Tetragonal Y6In3O2 from first principles

The starting structure is a calculated one from the Alexandria database (agm005614712).

Our DFT code relaxed the cell in r2SCAN, with our DFT code's soft PAW datasets, plane waves to 500 eV, Gaussian smearing of 0.1 eV. That geometry also served for the hybrid HSE06 (our DFT code). A copy was also relaxed with PBEsol (our DFT code) and the machine-learned potential MACE-MPA-0.

Computing times, on virtual CPUs of a shared AMD EPYC server
Method | k-points | One run
r2SCAN (our DFT code) | 7×7×7 | 66 s on 1 CPU
r2SCAN (VASP) | 7×7×7 | not given
PBEsol (our DFT code) | 7×7×7 | 42 s on 1 CPU
MS1 (VASP) | 7×7×7 | not given
r2SCAN+rVV10 (our DFT code) | 7×7×7 | 47 s on 1 CPU
HSE06 (our DFT code) | 7×7×7 | 43 s on 16 CPUs
MACE-MPA-0 | n/a | under 1 s on 1 CPU
One run is the wall time to compute the 11-atom cell from scratch, at fixed geometry with those k-points, plus any analysis of its bands, orbitals and charges, which differs between methods.

HSE06 tends to make a metal's bands too wide and its moments too large, so a GGA is often nearer to measurement. The density of states is a broadened average over interpolated bands, and can be 20% or more from the value at the Fermi level itself.

{"space_group": "I4/mmm (No. 139)", "abc_angstrom": [4.686, 4.686, 24.655], "angles": [90, 90, 90], "sites": [["O", "4e", 0, 0, 0.3994], ["Y", "4e", 0, 0, 0.3047], ["Y", "8g", 0, 0.5, 0.0848], ["In", "2a", 0, 0, 0], ["In", "4e", 0, 0, 0.1755]]}

At 0 K, PBEsol finds no imaginary vibration at the zone centre.

Property | r2SCAN | HSE06 | PBEsol | MACE-MPA-0
Formation energy (eV/atom) | −1.509 | n/a | −1.375 | −1.360
Volume per atom (Å³) | 24.61 | n/a | 23.80 | 24.79
Bulk modulus (GPa) | n/a | n/a | 72 | 57
Density of states within 0.4 eV of E_F (states/eV per atom) | 0.47 | 0.38 | 0.54 | n/a
Shear modulus (GPa) | n/a | n/a | 32 | 30
Debye temperature from elasticity (K) | n/a | n/a | 273 | 263
Highest phonon at Γ (cm⁻¹) | n/a | n/a | 327 | 299

It has no band gap in r2SCAN, and the states at the Fermi level are mainly Y d and In p. It has none in HSE06 either.